Crystal record: RbCaSbI6 (P312)

The starting structure is a calculated one from the Alexandria database (agm005099512).

HSE06: hybrid DFT (our DFT code), gave the structure
r2SCAN: meta-GGA DFT (our DFT code), relaxed for itself
PET-OMAD-S: machine-learned potential, relaxed for itself

Computing times, on virtual CPUs of a shared AMD EPYC server
Method | k-points | One run
HSE06 (our DFT code) | 4×4×3 | 80 s on 4 CPUs
r2SCAN (our DFT code) | 4×4×3 | 80 s on 1 CPU
r2SCAN+D4 (VASP) | 4×4×3 | not given
DD-r2SCANH (our DFT code) | 2×2×2 | 72 s on 2 CPUs
PET-OMAD-S | n/a | under 1 s on 1 CPU
One run is the wall time to compute the 9-atom cell from scratch, at fixed geometry with those k-points, plus any analysis of its bands, orbitals and charges, which differs between methods. One run of DD-r2SCANH (our DFT code) leaves out the run for its permittivity.

Spin-orbit coupling is left out of the properties listed below, though the crystal holds I and Sb. The formation energy's elemental references include the I2 molecule.

The crystal is trigonal (P312). Its primitive cell in JSON:
{"lattice_angstrom": [[-3.9822, -6.8974, 0.0], [7.9644, 0.0, 0.0], [0.0, 0.0, 8.1532]], "species": ["Ca", "Rb", "Sb", "I", "I", "I", "I", "I", "I"], "fractional": [[0.3333, 0.6667, 0.5], [0.0, 0.0, 0.0], [0.6667, 0.3333, 0.5], [0.374, 0.0104, 0.7171], [0.9896, 0.3636, 0.7171], [0.6364, 0.626, 0.7171], [0.9896, 0.626, 0.2829], [0.6364, 0.0104, 0.2829], [0.374, 0.3636, 0.2829]]}

Property | Method and value
Band gap (eV) | HSE06 gives 3.27, r2SCAN gives 2.83
Formation energy (eV/atom) | HSE06 gives −1.220, r2SCAN gives −1.326, PET-OMAD-S gives −1.172
Volume per atom (Å³) | HSE06 gives 49.77, r2SCAN gives 48.67, PET-OMAD-S gives 46.40
Bulk modulus (GPa) | PET-OMAD-S gives 9

The hybrid DD-r2SCANH in our DFT code disagrees on the band gap, giving 4.15 eV. LDA in the program GPAW disagrees on the volume per atom, giving 42.84 Å³.

At 0 K, HSE06 finds no imaginary vibration at the zone centre, though PBEsol in our DFT code finds a vibration that is very soft or unstable.